Tetragonal Pb2NiN2 from first principles

This crystal was derived from Pb2MnN2 (I4mm; itself made from Sr2NiN2 by substitution) by replacing Mn by Ni.

rev-vdW-DF2: plane-wave DFT (VASP), gave the structure

Computing times, on virtual CPUs of a shared server
Method | k-points | One run
rev-vdW-DF2 (VASP) | 11×11×11 | 2.2 min on 2 CPUs
r2SCAN+rVV10 (VASP) | 11×11×11 | 9.1 min on 2 CPUs
One run is the wall time to compute the 5-atom cell from scratch, at fixed geometry with those k-points, plus any analysis of its bands, orbitals and charges, which differs between methods.

The cell's proportions changed by 43% as it relaxed. A machine-learned potential finds that this structure, once disturbed, distorts and gains at least 48 meV per atom. The density of states is a broadened average over interpolated bands, and can be 20% or more from the value at the Fermi level itself. The properties listed below are for a state with no moment on Ni.

{"space_group": "I4/mmm (No. 139)", "abc_angstrom": [3.845, 3.845, 11.791], "angles": [90, 90, 90], "sites": [["N", "4e", 0, 0, 0.3516], ["Ni", "2b", 0, 0, 0.5], ["Pb", "4e", 0, 0, 0.1456]]}

In rev-vdW-DF2 it is unstable against its elements.

Formation energy (eV/atom): rev-vdW-DF2 gives 0.541
Volume per atom (Å³): rev-vdW-DF2 gives 17.43
Density of states at E_F (states/eV per atom): rev-vdW-DF2 gives 0.69

It has no band gap in rev-vdW-DF2, and the states at the Fermi level are mainly Ni d and N p.